Relaxed structures: Co2Al5

In Co2Al5, one Co atom in 8 (6-fold site) was replaced by Mn, Cu or Zn. All runs used one cell of 28 atoms, in which the atoms and the lattice relaxed.

Mn substituting for Co (6-fold site) in Co2Al5 (P63/mmc), 1 in 8, spin-polarized, relaxed in r2SCAN:
{"group": "P-6m2", "cell": {"a": 7.651, "c": 7.552}, "sites": [["Al", "2i", "2/3", "1/3", 0.2489], ["Al", "3j", 0.1346, 0.2691, 0], ["Al", "3k", 0.1996, 0.3991, 0.5], ["Al", "6n", 0.053, 0.5265, 0.187], ["Al", "6n", 0.2837, 0.1418, 0.3074], ["Co", "1c", "1/3", "2/3", 0], ["Co", "3j", 0.414, 0.207, 0], ["Co", "3k", 0.5392, 0.0784, 0.5], ["Mn", "1b", 0, 0, 0.5]]}

Mn substituting for Co (6-fold site) in Co2Al5 (P63/mmc), 1 in 8, spin-polarized, relaxed in PBEsol:
{"group": "P-6m2", "cell": {"a": 7.619, "c": 7.568}, "sites": [["Al", "2i", "2/3", "1/3", 0.2501], ["Al", "3j", 0.1985, 0.3971, 0], ["Al", "3k", 0.134, 0.2679, 0.5], ["Al", "6n", 0.0544, 0.5272, 0.3116], ["Al", "6n", 0.2788, 0.1394, 0.1932], ["Co", "1d", "1/3", "2/3", 0.5], ["Co", "3j", 0.5397, 0.0794, 0], ["Co", "3k", 0.4146, 0.2073, 0.5], ["Mn", "1a", 0, 0, 0]]}

Cu substituting for Co (6-fold site) in Co2Al5 (P63/mmc), 1 in 8, relaxed in r2SCAN:
{"group": "P-6m2", "cell": {"a": 7.664, "c": 7.484}, "sites": [["Al", "2h", "1/3", "2/3", 0.2532], ["Al", "3j", 0.4015, 0.2008, 0], ["Al", "3k", 0.2717, 0.1358, 0.5], ["Al", "6n", 0.143, 0.2861, 0.1905], ["Al", "6n", 0.5275, 0.055, 0.3112], ["Co", "1f", "2/3", "1/3", 0.5], ["Co", "3j", 0.0802, 0.5401, 0], ["Co", "3k", 0.206, 0.412, 0.5], ["Cu", "1a", 0, 0, 0]]}

Cu substituting for Co (6-fold site) in Co2Al5 (P63/mmc), 1 in 8, relaxed in PBEsol:
{"group": "P-6m2", "cell": {"a": 7.662, "c": 7.484}, "sites": [["Al", "2i", "2/3", "1/3", 0.247], ["Al", "3j", 0.1348, 0.2695, 0], ["Al", "3k", 0.2016, 0.4031, 0.5], ["Al", "6n", 0.0557, 0.5279, 0.1893], ["Al", "6n", 0.2853, 0.1427, 0.3092], ["Co", "1c", "1/3", "2/3", 0], ["Co", "3j", 0.4118, 0.2059, 0], ["Co", "3k", 0.5399, 0.0798, 0.5], ["Cu", "1b", 0, 0, 0.5]]}

Zn substituting for Co (6-fold site) in Co2Al5 (P63/mmc), 1 in 8, relaxed in r2SCAN:
{"group": "P-6m2", "cell": {"a": 7.723, "c": 7.463}, "sites": [["Al", "2h", "1/3", "2/3", 0.2552], ["Al", "3j", 0.4031, 0.2016, 0], ["Al", "3k", 0.2721, 0.136, 0.5], ["Al", "6n", 0.1468, 0.2937, 0.1903], ["Al", "6n", 0.5273, 0.0546, 0.3121], ["Co", "1f", "2/3", "1/3", 0.5], ["Co", "3j", 0.0779, 0.5389, 0], ["Co", "3k", 0.2054, 0.4108, 0.5], ["Zn", "1a", 0, 0, 0]]}

Zn substituting for Co (6-fold site) in Co2Al5 (P63/mmc), 1 in 8, relaxed in PBEsol:
{"group": "P-6m2", "cell": {"a": 7.722, "c": 7.461}, "sites": [["Al", "2i", "2/3", "1/3", 0.2552], ["Al", "3j", 0.2026, 0.4052, 0], ["Al", "3k", 0.1348, 0.2696, 0.5], ["Al", "6n", 0.0553, 0.5277, 0.3117], ["Al", "6n", 0.293, 0.1465, 0.1905], ["Co", "1d", "1/3", "2/3", 0.5], ["Co", "3j", 0.5388, 0.0775, 0], ["Co", "3k", 0.4105, 0.2053, 0.5], ["Zn", "1a", 0, 0, 0]]}
